Relaxed structures: Hf3ZrO8

In Hf3ZrO8, one Hf atom in 6 (site 2 of 2) was replaced by Ti, In or Ta. All runs used one cell of 24 atoms, in which the atoms and the lattice relaxed.

Ti substituting for Hf (site 2 of 2) in Hf3ZrO8 (Pmm2), 1 in 6, relaxed in PBEsol (VASP):
{"group": "Amm2", "cell": {"a": 7.109, "b": 7.081, "c": 10.315}, "sites": [["Hf", "2b", 0.5, 0, 0.504], ["Hf", "8f", 0.2495, 0.2489, 0.7496], ["O", "4c", 0.2252, 0, 0.8465], ["O", "4c", 0.2409, 0, 0.6004], ["O", "4c", 0.2723, 0, 0.0954], ["O", "4c", 0.2767, 0, 0.3485], ["O", "4d", 0, 0.2272, 0.147], ["O", "4d", 0, 0.2386, 0.3938], ["O", "4e", 0.5, 0.2212, 0.6585], ["O", "4e", 0.5, 0.2296, 0.9106], ["Ti", "2b", 0.5, 0, 0.0018], ["Zr", "2a", 0, 0, 0.4991], ["Zr", "2a", 0, 0, 0.9953]]}

In substituting for Hf (site 2 of 2) in Hf3ZrO8 (Pmm2), 1 in 6, spin-polarized, relaxed in PBEsol (VASP):
{"group": "Amm2", "cell": {"a": 7.195, "b": 7.181, "c": 10.264}, "sites": [["Hf", "2b", 0.5, 0, 0.5019], ["Hf", "8f", 0.2469, 0.2491, 0.25], ["In", "2b", 0.5, 0, 0.9999], ["O", "4c", 0.2357, 0, 0.8455], ["O", "4c", 0.2482, 0, 0.1048], ["O", "4c", 0.2492, 0, 0.5983], ["O", "4c", 0.2517, 0, 0.3498], ["O", "4d", 0, 0.2468, 0.3972], ["O", "4d", 0, 0.2497, 0.6485], ["O", "4e", 0.5, 0.2347, 0.6567], ["O", "4e", 0.5, 0.2459, 0.3991], ["Zr", "2a", 0, 0, 0.5001], ["Zr", "2a", 0, 0, 0.9983]]}

Ta substituting for Hf (site 2 of 2) in Hf3ZrO8 (Pmm2), 1 in 6, spin-polarized, relaxed in PBEsol (VASP):
{"group": "Amm2", "cell": {"a": 7.127, "b": 7.119, "c": 10.249}, "sites": [["Hf", "2b", 0.5, 0, 0.5008], ["Hf", "8f", 0.2508, 0.2493, 0.75], ["O", "4c", 0.2438, 0, 0.8518], ["O", "4c", 0.2475, 0, 0.6026], ["O", "4c", 0.2573, 0, 0.1001], ["O", "4c", 0.2626, 0, 0.3505], ["O", "4d", 0, 0.2413, 0.1489], ["O", "4d", 0, 0.2453, 0.3957], ["O", "4e", 0.5, 0.2415, 0.6487], ["O", "4e", 0.5, 0.2435, 0.9013], ["Ta", "2b", 0.5, 0, 0.0008], ["Zr", "2a", 0, 0, 0.5002], ["Zr", "2a", 0, 0, 0.999]]}
